Ga2ScAlSe6 (R3)

This crystal was modelled from InAlO3 (R3c; itself made from In2O3 by substitution) by replacing O by Se, then replacing In by Ga, then replacing 50% of the Al by Sc in an ordered pattern.

PBE: plane-wave DFT (GPAW), gave the structure
PET-MAD-S 1.6+D3(BJ): machine-learned potential, relaxed for itself
r2SCAN: meta-GGA DFT (GPAW), at the PBE geometry

Computing times, on virtual CPUs of a shared server
Method | k-points | One run
PBE (GPAW) | 5×5×5 | 5.9 min on 2 CPUs
r2SCAN (GPAW) | 5×5×5 | 17 min on 2 CPUs
PET-MAD-S 1.6+D3(BJ) | n/a | under 1 s on 1 CPU
One run is the wall time to compute the 10-atom cell from scratch, at fixed geometry with those k-points, plus any analysis of its bands, orbitals and charges, which differs between methods.

In PBE, the valence edge lies off the points of symmetry and was only roughly located, which at times puts the hole mass 10% or more off.

Property | Method and value
Band gap (eV) | PBE gives 0.66, r2SCAN gives 0.95
Formation energy (eV/atom) | PBE gives −0.798, PET-MAD-S 1.6+D3(BJ) gives −0.940
Volume per atom (Å³) | PBE gives 22.62, PET-MAD-S 1.6+D3(BJ) gives 21.61
Bulk modulus (GPa) | PET-MAD-S 1.6+D3(BJ) gives 75
Harmonic-mean electron mass (m_e) | PBE gives 0.129
Harmonic-mean hole mass (m_e) | PBE gives 0.86

In PBE the gap is nearly direct; the valence edge is mainly Se p; the conduction edge is mainly Se p and Ga s.

At 0 K, PET-MAD-S 1.6+D3(BJ) finds no imaginary vibration in a supercell of 80 atoms.

data_Ga2ScAlSe6
_symmetry_space_group_name_H-M 'R3'
_symmetry_Int_Tables_number 146
_cell_length_a 6.613
_cell_length_b 6.613
_cell_length_c 17.918
_cell_angle_alpha 90
_cell_angle_beta 90
_cell_angle_gamma 120
loop_
_atom_site_label
_atom_site_fract_x
_atom_site_fract_y
_atom_site_fract_z
Se1 0.3077 0.3159 0.2494
Se2 0.3711 0.0321 0.0794
Sc1 0 0 0.1509
Al1 0 0 0.6544
Ga1 0 0 0.352
Ga2 0 0 0.8562

Sc has 6 Se at 2.68 to 2.71 Å; Al has 6 Se at 2.57 to 2.58 Å; Ga has 6 Se at 2.55 to 2.79 Å.